Relaxed structures: CaY3Pt4Cd2

In CaY3Pt4Cd2, every Cd atom was replaced by Mg or Zn. Each began in the structure of CaY3Pt4Cd2, and the atoms and the lattice relaxed within its symmetry.

CaY3Pt4Cd2 (C2), relaxed in GAM (VASP):
{"group": "C2", "cell": {"a": 7.632, "b": 8.236, "c": 7.621, "beta": 105.17}, "sites": [["Ca", "2a", 0, 0.2943, 0], ["Cd", "4c", 0.2496, 0.9981, 0.247], ["Pt", "4c", 0.1372, 0.9968, 0.8566], ["Pt", "4c", 0.1398, 0.5038, 0.3653], ["Y", "2a", 0, 0.7045, 0], ["Y", "2b", 0, 0.2065, 0.5], ["Y", "2b", 0, 0.7972, 0.5]]}

CaY3Pt4Mg2 (C2), relaxed in PBEsol (our DFT code):
{"group": "C2", "cell": {"a": 7.256, "b": 8.335, "c": 7.244, "beta": 105.71}, "sites": [["Ca", "2a", 0, 0.2974, 0], ["Mg", "4c", 0.2499, 0.4988, 0.7536], ["Pt", "4c", 0.1303, 0.9954, 0.8621], ["Pt", "4c", 0.1352, 0.5063, 0.372], ["Y", "2a", 0, 0.698, 0], ["Y", "2b", 0, 0.2023, 0.5], ["Y", "2b", 0, 0.8014, 0.5]]}

CaY3Pt4Mg2 (C2), relaxed in GAM (VASP):
{"group": "C2", "cell": {"a": 7.45, "b": 8.549, "c": 7.442, "beta": 106.97}, "sites": [["Ca", "2a", 0, 0.295, 0], ["Mg", "4c", 0.2491, 0.9995, 0.2493], ["Pt", "4c", 0.1337, 0.9966, 0.8615], ["Pt", "4c", 0.1367, 0.5032, 0.368], ["Y", "2a", 0, 0.7036, 0], ["Y", "2b", 0, 0.2049, 0.5], ["Y", "2b", 0, 0.798, 0.5]]}

CaY3Pt4Mg2 (C2), relaxed in HSE06 (our DFT code):
{"group": "C2", "cell": {"a": 7.309, "b": 8.445, "c": 7.303, "beta": 106.07}, "sites": [["Ca", "2a", 0, 0.2973, 0], ["Mg", "4c", 0.2499, 0.9985, 0.2466], ["Pt", "4c", 0.1299, 0.995, 0.8625], ["Pt", "4c", 0.1354, 0.5071, 0.3728], ["Y", "2a", 0, 0.6976, 0], ["Y", "2b", 0, 0.2023, 0.5], ["Y", "2b", 0, 0.8016, 0.5]]}

CaY3Pt4Zn2 (C2), relaxed in PBEsol (our DFT code):
{"group": "C2", "cell": {"a": 7.081, "b": 8.315, "c": 7.08, "beta": 105.47}, "sites": [["Ca", "2a", 0, 0.2997, 0], ["Pt", "4c", 0.1263, 0.9967, 0.8668], ["Pt", "4c", 0.1331, 0.5059, 0.3736], ["Y", "2a", 0, 0.6953, 0], ["Y", "2b", 0, 0.2016, 0.5], ["Y", "2b", 0, 0.8044, 0.5], ["Zn", "4c", 0.2484, 0.4969, 0.753]]}

CaY3Pt4Zn2 (C2), relaxed in GAM (VASP):
{"group": "C2", "cell": {"a": 7.329, "b": 8.44, "c": 7.321, "beta": 106.52}, "sites": [["Ca", "2a", 0, 0.297, 0], ["Pt", "4c", 0.131, 0.998, 0.8653], ["Pt", "4c", 0.1343, 0.5031, 0.3692], ["Y", "2a", 0, 0.703, 0], ["Y", "2b", 0, 0.2046, 0.5], ["Y", "2b", 0, 0.7996, 0.5], ["Zn", "4c", 0.2492, 0.9969, 0.249]]}

CaY3Pt4Zn2 (C2), relaxed in HSE06 (our DFT code):
{"group": "C2", "cell": {"a": 7.167, "b": 8.38, "c": 7.171, "beta": 105.62}, "sites": [["Ca", "2a", 0, 0.2993, 0], ["Pt", "4c", 0.1263, 0.996, 0.8664], ["Pt", "4c", 0.1334, 0.5068, 0.3742], ["Y", "2a", 0, 0.6949, 0], ["Y", "2b", 0, 0.2016, 0.5], ["Y", "2b", 0, 0.8048, 0.5], ["Zn", "4c", 0.2487, 0.497, 0.7531]]}

CaY3Pt4Zn2 (C2), held on the lattice of CaY3Pt4Cd2, relaxed in r2SCAN (our DFT code):
{"group": "C2", "cell": {"a": 7.417, "b": 8.227, "c": 7.414, "beta": 105.1}, "sites": [["Ca", "2a", 0, 0.2981, 0], ["Pt", "4c", 0.1269, 0.9958, 0.8643], ["Pt", "4c", 0.1353, 0.5067, 0.3742], ["Y", "2a", 0, 0.6968, 0], ["Y", "2b", 0, 0.204, 0.5], ["Y", "2b", 0, 0.8035, 0.5], ["Zn", "4c", 0.25, 0.9964, 0.2468]]}

CaY3Pt4Zn2 (C2), held on the lattice of CaY3Pt4Cd2, relaxed in PBEsol (our DFT code):
{"group": "C2", "cell": {"a": 7.341, "b": 8.157, "c": 7.335, "beta": 104.51}, "sites": [["Ca", "2a", 0, 0.2985, 0], ["Pt", "4c", 0.1267, 0.9958, 0.8647], ["Pt", "4c", 0.1347, 0.5063, 0.3741], ["Y", "2a", 0, 0.6967, 0], ["Y", "2b", 0, 0.2034, 0.5], ["Y", "2b", 0, 0.8036, 0.5], ["Zn", "4c", 0.2498, 0.4969, 0.7531]]}

CaY3Pt4Zn2 (C2), held on the lattice of CaY3Pt4Cd2, relaxed in GAM (VASP):
{"group": "C2", "cell": {"a": 7.634, "b": 8.235, "c": 7.62, "beta": 105.15}, "sites": [["Ca", "2a", 0, 0.2957, 0], ["Pt", "4c", 0.1318, 0.9971, 0.8611], ["Pt", "4c", 0.1372, 0.5034, 0.3687], ["Y", "2a", 0, 0.705, 0], ["Y", "2b", 0, 0.2071, 0.5], ["Y", "2b", 0, 0.7976, 0.5], ["Zn", "4c", 0.2487, 0.9967, 0.2492]]}

CaY3Pt4Zn2 (C2), held on the lattice of CaY3Pt4Cd2, relaxed in HSE06 (our DFT code):
{"group": "C2", "cell": {"a": 7.417, "b": 8.243, "c": 7.418, "beta": 104.7}, "sites": [["Ca", "2a", 0, 0.2981, 0], ["Pt", "4c", 0.1267, 0.9953, 0.864], ["Pt", "4c", 0.135, 0.5067, 0.3749], ["Y", "2a", 0, 0.6969, 0], ["Y", "2b", 0, 0.2037, 0.5], ["Y", "2b", 0, 0.8033, 0.5], ["Zn", "4c", 0.2498, 0.9971, 0.2469]]}
